Crystal record: CdHg4Zn3S8 (R3m)

CdHg4Zn3S8 was derived from CdHg4Zn3Te8 (R3m; itself made from ZnTe by substitution) by replacing Te by S.

Method
Structure relaxed by r2SCAN in a DFT program. Relaxed separately: the hybrid HSE06.

Computing times, on virtual CPUs of a shared AMD EPYC server
Method | k-points | One run
r2SCAN | 7×7×7 | 2.8 min on 2 CPUs
r2SCAN+D3(BJ) | 7×7×7 | 66 s on 2 CPUs
HISS+SOC | 4×4×4 | 3.8 min on 16 CPUs
HSE06 | 4×4×4 | 94 s on 6 CPUs
One run is the wall time to compute the 16-atom cell from scratch, at fixed geometry with those k-points, plus any analysis of its bands, orbitals and charges, which differs between methods. Semilocal runs correct the energies, forces and stresses of HSE06 for a coarse k-mesh, and a single run's time leaves them out.

Spin-orbit coupling is left out of the properties listed below, though the crystal holds Hg. The formation energy's elemental references include the S8 molecule. For the thermal conductivity, force constants were fitted to randomly displaced supercells, with k-meshes of their own, for the phonons' Boltzmann equation with three-phonon, four-phonon and isotope scattering. The crystal is perfect, ordered and at its 0 K volume, and conduction and scattering by electrons are left out. With r2SCAN or PBEsol, half of about 90 measured crystals came within a fifth and nine in ten within a factor of 2, not counting the softest and most anharmonic, for which no value is given. Heat that tunnels between modes is added, by Wigner's formula. Where no program gave Born charges under r2SCAN, PBEsol's were used, which in eleven tests changed a value by up to 4%. Where vibrations are sensitive to thermal motion, as here, PBEsol has typically come out a sixth too low. A random alloy can conduct several times less than an ordered one, and tens of times less if its masses differ widely. A learned potential lacks long-range dipole forces, and is typically 10 to 25% from DFT. The HSE06 k-mesh is coarse, which can put its gap about 0.1 eV off.

Structure
The crystal is trigonal (R3m). Its primitive cell in extended XYZ format, in Å:
16
Lattice="-4.0197 0 0 2.0098 -3.4811 0 2.0098 1.1604 26.7494" pbc="T T T"
Zn 0 0 5.073
Zn 0 0 15.184
Zn 2.01 -1.16 18.197
Cd 0 -2.321 1.785
S 0 0 2.753
S -2.01 -1.16 5.75
S 0 -2.321 9.329
S 0 0 12.871
S 2.01 -1.16 15.868
S 0 -2.321 18.88
S 0 0 22.458
S 2.01 -1.16 26.017
Hg -2.01 -1.16 8.284
Hg 0 -2.321 11.846
Hg 0 -2.321 21.414
Hg 0 0 24.975

Properties
Band gap (eV): r2SCAN gives 0.56, HSE06 gives 1.17
Formation energy (eV/atom): r2SCAN gives −0.555, HSE06 gives −0.558
Volume per atom (Å³): r2SCAN gives 23.39, HSE06 gives 23.58
Mean lattice thermal conductivity at 300 K (W/(m K)): r2SCAN gives 0.939

In r2SCAN the gap is direct; the valence edge is mainly S p; the conduction edge is mainly Hg s and S s. PBEsol in a DFT program disagrees on the mean lattice thermal conductivity at 300 K, giving 1.373 W/(m K). The machine-learned potential PET-OMat-S disagrees on the mean lattice thermal conductivity at 300 K, giving 1.277 W/(m K).

Stability
At 0 K, r2SCAN finds no imaginary vibration at the zone centre.